Crystal record: MoReSn2S8 (Pmm2)

The starting structure is that of MoS2 (P6_3/mmc), with 1/2 of the Mo replaced by Sn and 1/4 of the Mo replaced by Re in one ordered arrangement.

The geometry is from rev-vdW-DF2 (VASP, 450 eV cutoff) under symmetry constraints. Single-point runs followed with LAK (VASP).

Computing times, on virtual CPUs of a shared server
Method | k-points | One run
rev-vdW-DF2 (VASP) | 9×3×5 | 2.8 min on 8 CPUs
LAK (VASP) | 9×3×5 | 6.9 min on 2 CPUs
One run is the wall time to compute the 12-atom cell from scratch, at fixed geometry with those k-points, plus any analysis of its bands, orbitals and charges, which differs between methods.

The density of states is a broadened average over interpolated bands, and can be 20% or more from the value at the Fermi level itself. The formation energy's elemental references include the S8 molecule. The k-mesh alone can make changes of about 3% in the density of states, so its trend here is hardly resolved.

The crystal is orthorhombic (Pmm2). Its primitive cell in extended XYZ format, in Å:
12
Lattice="0 0 -3.3197 0 11.9516 0 6.2676 0 0" pbc="T T T"
S 5.022 4.483 0
S 3.959 1.568 -1.66
S 5.022 7.468 0
S 3.959 10.383 -1.66
S 2.317 4.398 -1.66
S 1.228 1.539 0
S 2.317 7.553 -1.66
S 1.228 10.413 0
Mo 2.135 0 -1.66
Sn 5.27 0 0
Sn 1.037 5.976 0
Re 4.11 5.976 -1.66

Property | Method and value
Formation energy (eV/atom) | rev-vdW-DF2 gives −0.394
Volume per atom (Å³) | rev-vdW-DF2 gives 20.72
Density of states within 0.4 eV of E_F (states/eV per atom) | rev-vdW-DF2 gives 0.34, LAK gives 0.25

It has no band gap in rev-vdW-DF2, and the states at the Fermi level are mainly S p and Mo d.